Relaxed structures: TeSe2

In TeSe2, a fraction x of the Te atoms was replaced by Po. Every composition used one cell of 12 atoms with 4 of these sites, and the atoms and the lattice relaxed.

TeSe2 (C2), relaxed in optPBE-vdW (VASP):
{"group": "C2", "cell": {"a": 7.709, "b": 4.294, "c": 5.433, "beta": 91.47}, "sites": [["Se", "4c", 0.1175, 0.6519, 0.6617], ["Te", "2a", 0, 0.2603, 0]]}

PoTe3Se8 (C2), relaxed in rVV10 (our DFT code):
{"group": "C2", "cell": {"a": 10.992, "b": 8.463, "c": 7.587, "beta": 91.53}, "sites": [["Po", "2b", 0, 0.0088, 0.5], ["Se", "4c", 0.1679, 0.2984, 0.3813], ["Se", "4c", 0.1684, 0.0447, 0.8816], ["Se", "4c", 0.1685, 0.545, 0.8775], ["Se", "4c", 0.1719, 0.7941, 0.3758], ["Te", "2a", 0, 0.2473, 0], ["Te", "2a", 0, 0.7463, 0], ["Te", "2b", 0, 0.505, 0.5]]}

PoTe3Se8 (C2), relaxed in HSE06+D3(BJ) (our DFT code):
{"group": "C2", "cell": {"a": 10.65, "b": 8.222, "c": 7.343, "beta": 91.07}, "sites": [["Po", "2b", 0, 0.0071, 0.5], ["Se", "4c", 0.169, 0.3001, 0.3835], ["Se", "4c", 0.1695, 0.5463, 0.8787], ["Se", "4c", 0.1704, 0.045, 0.8846], ["Se", "4c", 0.1736, 0.7955, 0.3779], ["Te", "2a", 0, 0.2436, 0], ["Te", "2a", 0, 0.7439, 0], ["Te", "2b", 0, 0.5034, 0.5]]}

PoTeSe4 (C2), relaxed in rVV10 (our DFT code):
{"group": "C2", "cell": {"a": 11.043, "b": 8.401, "c": 7.641, "beta": 91.84}, "sites": [["Po", "2a", 0, 0.7598, 0], ["Po", "2b", 0, 0.5085, 0.5], ["Se", "4c", 0.1671, 0.7952, 0.3838], ["Se", "4c", 0.1672, 0.0451, 0.8799], ["Se", "4c", 0.1708, 0.5399, 0.879], ["Se", "4c", 0.1711, 0.2907, 0.3751], ["Te", "2a", 0, 0.2553, 0], ["Te", "2b", 0, 0.0063, 0.5]]}

PoTeSe4 (C2), relaxed in optPBE-vdW (VASP):
{"group": "C2", "cell": {"a": 10.978, "b": 8.403, "c": 7.836, "beta": 92.28}, "sites": [["Po", "2a", 0, 0.7577, 0], ["Po", "2b", 0, 0.5067, 0.5], ["Se", "4c", 0.1667, 0.7958, 0.3878], ["Se", "4c", 0.1668, 0.0458, 0.8846], ["Se", "4c", 0.1708, 0.5412, 0.8828], ["Se", "4c", 0.1711, 0.2919, 0.3794], ["Te", "2a", 0, 0.2536, 0], ["Te", "2b", 0, 0.0044, 0.5]]}

PoTeSe4 (C2), relaxed in HSE06+D3(BJ) (our DFT code):
{"group": "C2", "cell": {"a": 10.717, "b": 8.156, "c": 7.389, "beta": 91.32}, "sites": [["Po", "2a", 0, 0.7566, 0], ["Po", "2b", 0, 0.5055, 0.5], ["Se", "4c", 0.1683, 0.0471, 0.8816], ["Se", "4c", 0.1686, 0.7967, 0.3874], ["Se", "4c", 0.1731, 0.2925, 0.3762], ["Se", "4c", 0.1732, 0.5412, 0.8824], ["Te", "2a", 0, 0.2522, 0], ["Te", "2b", 0, 0.0027, 0.5]]}

PoTeSe4 (C2), relaxed in LDA (CP2K) (doubtful: it relaxed to a cell whose proportions differ from the given one's by over 8%):
{"group": "C2", "cell": {"a": 10.815, "b": 8.055, "c": 7.252, "beta": 91.32}, "sites": [["Po", "2a", 0, 0.7715, 0], ["Po", "2b", 0, 0.5185, 0.5], ["Se", "4c", 0.1682, 0.7901, 0.3771], ["Se", "4c", 0.1687, 0.0401, 0.8709], ["Se", "4c", 0.1701, 0.5332, 0.8747], ["Se", "4c", 0.1707, 0.2834, 0.3684], ["Te", "2a", 0, 0.2681, 0], ["Te", "2b", 0, 0.0201, 0.5]]}

Po3TeSe8 (C2), relaxed in rVV10 (our DFT code):
{"group": "C2", "cell": {"a": 11.075, "b": 8.354, "c": 7.7, "beta": 92.12}, "sites": [["Po", "2a", 0, 0.7607, 0], ["Po", "2b", 0, 0.0206, 0.5], ["Po", "2b", 0, 0.5192, 0.5], ["Se", "4c", 0.1663, 0.0412, 0.8825], ["Se", "4c", 0.1693, 0.7895, 0.3806], ["Se", "4c", 0.1698, 0.5359, 0.8786], ["Se", "4c", 0.1698, 0.2901, 0.3773], ["Te", "2a", 0, 0.2581, 0]]}

Po3TeSe8 (C2), relaxed in HSE06+D3(BJ) (our DFT code):
{"group": "C2", "cell": {"a": 10.767, "b": 8.094, "c": 7.438, "beta": 91.55}, "sites": [["Po", "2a", 0, 0.7554, 0], ["Po", "2b", 0, 0.0181, 0.5], ["Po", "2b", 0, 0.5174, 0.5], ["Se", "4c", 0.1681, 0.0424, 0.8859], ["Se", "4c", 0.171, 0.2928, 0.3789], ["Se", "4c", 0.1718, 0.7923, 0.3848], ["Se", "4c", 0.1724, 0.537, 0.8804], ["Te", "2a", 0, 0.252, 0]]}

PoSe2 (C2/m), relaxed in optPBE-vdW (VASP):
{"group": "C2/m", "cell": {"a": 8.009, "b": 4.13, "c": 5.517, "beta": 93.02}, "sites": [["Po", "2a", 0, 0, 0], ["Se", "4i", 0.1149, 0.5, 0.6636]]}
